Crystal record: Mn3Fe9Co2Ni (Cm)

Mn3Fe9Co2Ni was built from MnFe3Ni (R3m; itself made from Fe by substitution) by replacing 66.7% of the Ni by Co in an ordered pattern.

How was it computed?
We optimised the atoms and lattice with plane-wave PBEsol, keeping the symmetry. We then ran the hybrid HSE06 on the result. For comparison we relaxed it with the machine-learned potential MACE-MPA-0.

Computing times, on virtual CPUs of a shared AMD EPYC server
Method | k-points | One run
PBEsol | 10×10×4 | 1.9 min on 12 CPUs
r2SCAN | 10×10×4 | 2.3 min on 6 CPUs
HSE06 | 10×10×4 | 6.8 min on 16 CPUs
HSEsol | 10×10×4 | 7 min on 16 CPUs
MACE-MPA-0 | n/a | under 1 s on 1 CPU
One run is the wall time to compute the 15-atom cell from scratch, at fixed geometry with those k-points, plus any analysis of its bands, orbitals and charges, which differs between methods.

The formation energy's elemental references include antiferromagnetic fcc Mn. HSE06 tends to make a metal's bands too wide and its moments too large, so a GGA is often nearer to measurement. The spins were started parallel, and another order may lie lower.

Where are the atoms?
data_Mn3Fe9Co2Ni
_symmetry_space_group_name_H-M 'Cm'
_symmetry_Int_Tables_number 8
_cell_length_a 4.199
_cell_length_b 7.272
_cell_length_c 10.062
_cell_angle_alpha 90
_cell_angle_beta 98.01
_cell_angle_gamma 90
loop_
_atom_site_label
_atom_site_fract_x
_atom_site_fract_y
_atom_site_fract_z
Mn1 0.5299 0 0.5965
Mn2 0.0334 0.1678 0.5965
Fe1 0.3331 0.3325 0.0021
Fe2 0.3358 0 0.002
Fe3 0.2333 0.1668 0.1997
Fe4 0.7328 0 0.1993
Fe5 0.1341 0.3332 0.4025
Fe6 0.1346 0 0.4028
Ni1 0.9331 0 0.7992
Co1 0.4331 0.1666 0.7993

What is known of its stability?
At 0 K, MACE-MPA-0 finds no imaginary vibration in a supercell of 60 atoms. In PBEsol it is unstable against its elements.

What does the calculation predict?
Formation energy (eV/atom): MACE-MPA-0 gives 0.091
Spin moment per atom (μB): HSE06 gives 2.68
Volume per atom (Å³): MACE-MPA-0 gives 11.03
Bulk modulus (GPa): MACE-MPA-0 gives 87

The force field MEAM disagrees on the bulk modulus, giving 171 GPa.